Computed properties of AlVO4 (I41/a)

AlVO4 was modelled from BiVO4 (I41/a) by replacing Bi by Lu, then replacing Lu by Al.

How was it computed?
VASP relaxed the cell in PBEsol, with PBE PAW potentials (O, Al, V_sv), a 520 eV cutoff, Gaussian smearing of 0.02 eV. That geometry also served for MS2 (VASP). A copy was also relaxed with the machine-learned potential PET-OMAD-S.

Computing times, on virtual CPUs of a shared server
Method | k-points | One run
PBEsol (VASP) | 6×6×6 | 1.8 min on 1 CPU
MS2 (VASP) | 6×6×6 | 4.8 min on 1 CPU
PET-OMAD-S | n/a | under 1 s on 1 CPU
One run is the wall time to compute the 12-atom cell from scratch, at fixed geometry with those k-points, plus any analysis of its bands, orbitals and charges, which differs between methods.

A machine-learned potential finds that this structure, once disturbed, distorts and gains at least 111 meV per atom. In PBEsol, the valence edge lies off the points of symmetry and was only roughly located, which at times puts the hole mass 10% or more off.

What does the calculation predict?
Property | Method and value
Band gap (eV) | PBEsol gives 1.84, MS2 gives 2.10
Formation energy (eV/atom) | PBEsol gives −2.511
Volume per atom (Å³) | PBEsol gives 9.81, PET-OMAD-S gives 10.18
Harmonic-mean hole mass (m_e) | PBEsol gives 1.51, MS2 gives 1.52

In PBEsol the gap is indirect; the valence edge is mainly O p; the conduction edge is mainly V d.

What is known of its stability?
At 0 K, PBEsol finds it unstable, with imaginary vibration at the zone centre (down to 119i cm⁻¹).

Where are the atoms?
The crystal is tetragonal (I41/a). Its primitive cell in POSCAR format:
AlVO4
1.0
-4.5226 0 0
0 -4.5226 0
-2.2613 -2.2613 5.7536
O V Al
8 2 2
Direct
0.3411 0.8252 0.8632
0.0616 0.5911 0.3632
0.5752 0.0457 0.3632
0.7957 0.3116 0.8632
0.9543 0.9384 0.6368
0.1748 0.2043 0.1368
0.4089 0.4248 0.6368
0.6884 0.6589 0.1368
0.5 0.5 0
0.25 0.75 0.5
0 0 0
0.75 0.25 0.5